Relaxed structures: Ba2CuO3

One point defect at a time was put into Ba2CuO3: O vacancy (next to 2 Cu); Ba vacancy. The perfect cell has 30 atoms. Its lattice was held, and the atoms relaxed.

A neutral O vacancy (next to 2 Cu) in Ba2CuO3 (Immm), 30-atom cell, relaxed in PBEsol (VASP):
{"group": "C2/m", "cell": {"a": 12.005, "b": 12.917, "c": 8.564, "beta": 131.57}, "sites": [["Ba", "4h", 0, 0.3569, 0.5], ["Ba", "8j", 0.1013, 0.1463, 0.8965], ["Ba", "8j", 0.1986, 0.3546, 0.3003], ["Cu", "2c", 0, 0, 0.5], ["Cu", "4i", 0.1034, 0.5, 0.906], ["Cu", "4i", 0.2005, 0, 0.3003], ["O", "4h", 0, 0.1498, 0.5], ["O", "4i", 0.0859, 0.5, 0.3782], ["O", "4i", 0.2072, 0, 0.8052], ["O", "8j", 0.104, 0.347, 0.9055], ["O", "8j", 0.189, 0.1437, 0.2823]]}

A neutral Ba vacancy in Ba2CuO3 (Immm), 30-atom cell, relaxed in PBEsol (VASP):
29
Lattice="7.5246 -4.0886 0 5.6434 2.0443 -6.4587 5.6434 2.0443 6.4587" pbc="T T T"
Ba 11.189 -2.013 -4.552
O 9.584 0.129 -4.611
Ba 7.493 1.946 -4.565
Ba 5.676 -0.051 -1.962
Ba 9.335 -0.054 -1.984
O 11.292 -2.055 -1.871
O 7.521 2.035 -1.866
O 11.29 2.054 -1.866
O 7.525 -2.044 -1.707
Ba 13.168 0 -1.737
O 3.762 0 -0.074
O 11.11 -0.019 -0.106
O 15.226 0.019 -0.106
Cu 11.222 -2.058 0.001
Cu 3.827 -2.031 0.001
O 7.53 0.014 0.009
Cu 11.215 2.026 0.02
Cu 7.596 2.063 0.02
O 11.281 4.075 0.009
Cu 7.525 -2.044 0.122
O 11.109 -2.174 1.848
Ba 9.504 -0.031 1.907
Ba 5.675 0.098 1.894
O 7.686 1.99 1.874
O 11.126 2.099 1.874
O 7.525 -2.044 1.99
Ba 11.358 -1.99 4.474
Ba 7.492 2.095 4.497
O 9.401 0.011 4.588
